Relaxed structures: MgZn2S3

Films of MgZn2S3 with (010) faces were cut to different thicknesses. Each has the bulk's composition, and bare surfaces. Indices refer to the conventional cell of the ordered crystal (Cm). On the cubic axes of the simpler crystal in which Mg and Zn aren't told apart, (010) is of the type {110}. The in-plane lattice was held at the bulk's, and all atoms relaxed.

MgZn2S3 (Cm), relaxed in LDA (GPAW):
{"group": "Cm", "cell": {"a": 6.592, "b": 11.425, "c": 6.606, "beta": 109.45}, "sites": [["Mg", "4b", 0.1667, 0.1674, 0.0038], ["S", "2a", 0.0347, 0, 0.1365], ["S", "2a", 0.0427, 0.5, 0.6329], ["S", "4b", 0.04, 0.1676, 0.6171], ["S", "4b", 0.0499, 0.3397, 0.1376], ["Zn", "2a", 0.1677, 0.5, 0.0046], ["Zn", "2a", 0.1678, 0, 0.5045], ["Zn", "4b", 0.1683, 0.3358, 0.5049]]}

MgZn2S3 (Cm), relaxed in optB88-vdW (SIESTA):
{"group": "Cm", "cell": {"a": 6.803, "b": 11.788, "c": 6.806, "beta": 109.45}, "sites": [["Mg", "4b", 0.1675, 0.1672, 0.0045], ["S", "2a", 0.0375, 0, 0.1337], ["S", "2a", 0.042, 0.5, 0.6323], ["S", "4b", 0.0408, 0.1675, 0.6211], ["S", "4b", 0.0478, 0.3376, 0.1347], ["Zn", "2a", 0.1664, 0, 0.5038], ["Zn", "2a", 0.1686, 0.5, 0.006], ["Zn", "4b", 0.1681, 0.3358, 0.5045]]}

The (010) surface of MgZn2S3 (Cm), 5.7 Å film, relaxed in LDA (GPAW):
12
Lattice="6.6055 0.0001 0 -2.1948 6.2162 0 0 0 16.8409" pbc="T T F"
S 3.304 2.261 6.426
S -1.028 5.466 6.426
Mg 5.46 3.14 6.738
Zn 3.141 0.113 6.949
S 0.227 2.175 8.42
Zn 2.405 2.978 8.42
S 2.373 5.325 8.42
Zn -2.006 6.071 8.42
Zn 3.141 0.113 9.892
Mg 5.46 3.14 10.103
S 3.304 2.261 10.415
S -1.028 5.466 10.415

The (010) surface of MgZn2S3 (Cm), 5.7 Å film, relaxed in optB88-vdW (SIESTA):
12
Lattice="6.8047 -0.0019 0 -2.2629 6.4156 0 0 0 16.8409" pbc="T T F"
S 3.41 2.349 6.339
S -1.075 5.627 6.34
Mg 5.619 3.244 6.693
Zn 3.25 0.107 6.849
S 0.212 2.257 8.42
Zn 2.487 3.064 8.42
S 2.434 5.498 8.42
Zn -2.057 6.259 8.42
Zn 3.25 0.107 9.992
Mg 5.619 3.244 10.148
S 3.41 2.349 10.501
S -1.075 5.627 10.501

The (010) surface of MgZn2S3 (Cm), 11.5 Å film, relaxed in LDA (GPAW):
24
Lattice="6.6055 0.0001 0 -2.1948 6.2162 0 0 0 22.5697" pbc="T T F"
S -1.045 5.513 6.352
S 3.258 2.283 6.462
Mg 5.374 3.225 6.829
Zn 3.084 0.146 7.028
Zn -2.086 6.141 8.272
S 0.162 2.213 8.449
Zn 2.313 3.032 8.388
S 2.331 5.363 8.451
S -0.972 5.403 10.175
S 3.324 2.244 10.34
Zn 1.198 6.146 10.335
Mg -0.989 3.014 10.404
Zn 2.295 3.038 12.235
S 2.226 5.352 12.23
Mg -2.086 6.122 12.166
S 0.125 2.295 12.395
S 3.429 2.255 14.119
S -0.936 5.321 14.121
Zn 1.215 6.14 14.182
Zn -0.989 3.033 14.297
Zn 1.987 3.254 15.541
Mg 6.472 0.117 15.741
S 2.161 5.391 16.108
S 0.052 2.405 16.217

The (010) surface of MgZn2S3 (Cm), 11.5 Å film, relaxed in optB88-vdW (SIESTA):
24
Lattice="6.8047 -0.0019 0 -2.2629 6.4156 0 0 0 22.5697" pbc="T T F"
S -1.095 5.673 6.186
S 3.357 2.368 6.26
Mg 5.517 3.33 6.703
Zn 3.191 0.145 6.853
Zn -2.143 6.34 8.18
Zn 2.379 3.12 8.263
S 0.14 2.3 8.365
S 2.395 5.533 8.37
S -1.009 5.565 10.17
S 3.457 2.318 10.284
Zn 1.241 6.336 10.332
Mg -1.011 3.121 10.377
Zn 2.372 3.128 12.237
Mg -2.143 6.328 12.192
S 2.325 5.526 12.285
S 0.123 2.357 12.4
S 3.527 2.326 14.2
S -0.991 5.508 14.205
Zn 1.247 6.328 14.307
Zn -1.012 3.132 14.39
Zn 2.059 3.352 15.717
Mg 6.648 0.122 15.867
S 2.226 5.576 16.31
S 0.037 2.465 16.384

The (010) surface of MgZn2S3 (Cm), 17.2 Å film, relaxed in LDA (GPAW):
36
Lattice="6.6055 0.0001 0 -2.1948 6.2162 0 0 0 28.2985" pbc="T T F"
S -1.063 5.533 6.362
S 3.241 2.298 6.472
Mg 5.362 3.239 6.803
Zn 3.068 0.161 7.041
Zn -2.103 6.156 8.286
S 0.149 2.231 8.421
Zn 2.301 3.047 8.403
S 2.313 5.379 8.468
S -0.999 5.43 10.196
Zn 1.175 6.163 10.348
S 3.304 2.261 10.359
Mg -1.014 3.039 10.356
S 2.207 5.36 12.245
Mg -2.113 6.138 12.203
S 0.12 2.308 12.321
Zn 2.284 3.05 12.275
S 3.404 2.269 14.149
Zn -1.022 3.045 14.149
S -0.968 5.33 14.149
Zn 1.173 6.158 14.149
S 0.12 2.308 15.978
Zn 2.284 3.05 16.024
S 2.207 5.36 16.053
Mg -2.113 6.138 16.095
S 3.304 2.261 17.939
Mg -1.014 3.039 17.942
Zn 1.175 6.163 17.95
S -0.999 5.43 18.102
S 2.313 5.379 19.831
S 0.149 2.231 19.878
Zn 2.301 3.047 19.896
Zn -2.103 6.156 20.013
Zn 3.068 0.161 21.258
Mg 5.362 3.239 21.495
S 3.241 2.298 21.827
S -1.063 5.533 21.936

The (010) surface of MgZn2S3 (Cm), 17.2 Å film, relaxed in optB88-vdW (SIESTA):
36
Lattice="6.8047 -0.0019 0 -2.2629 6.4156 0 0 0 28.2985" pbc="T T F"
S -1.118 5.69 6.11
S 3.335 2.384 6.183
Mg 5.502 3.341 6.595
Zn 3.169 0.16 6.773
Zn -2.161 6.357 8.111
Zn 2.364 3.138 8.192
S 0.124 2.318 8.256
S 2.374 5.552 8.292
S -1.039 5.591 10.108
S 3.43 2.338 10.222
Mg -1.042 3.144 10.249
Zn 1.213 6.356 10.247
Mg -2.171 6.344 12.149
S 0.116 2.369 12.243
Zn 2.359 3.141 12.205
S 2.308 5.532 12.192
S 3.508 2.337 14.149
Zn -1.041 3.151 14.149
S -1.016 5.52 14.149
Zn 1.213 6.346 14.149
S 0.116 2.369 16.055
Zn 2.359 3.141 16.093
S 2.308 5.532 16.106
Mg -2.171 6.344 16.149
Mg -1.042 3.144 18.05
S 3.43 2.338 18.076
Zn 1.213 6.356 18.052
S -1.039 5.591 18.19
S 0.124 2.318 20.043
S 2.374 5.552 20.006
Zn 2.364 3.138 20.106
Zn -2.161 6.357 20.188
Zn 3.169 0.16 21.525
Mg 5.502 3.341 21.703
S 3.335 2.384 22.116
S -1.118 5.69 22.189
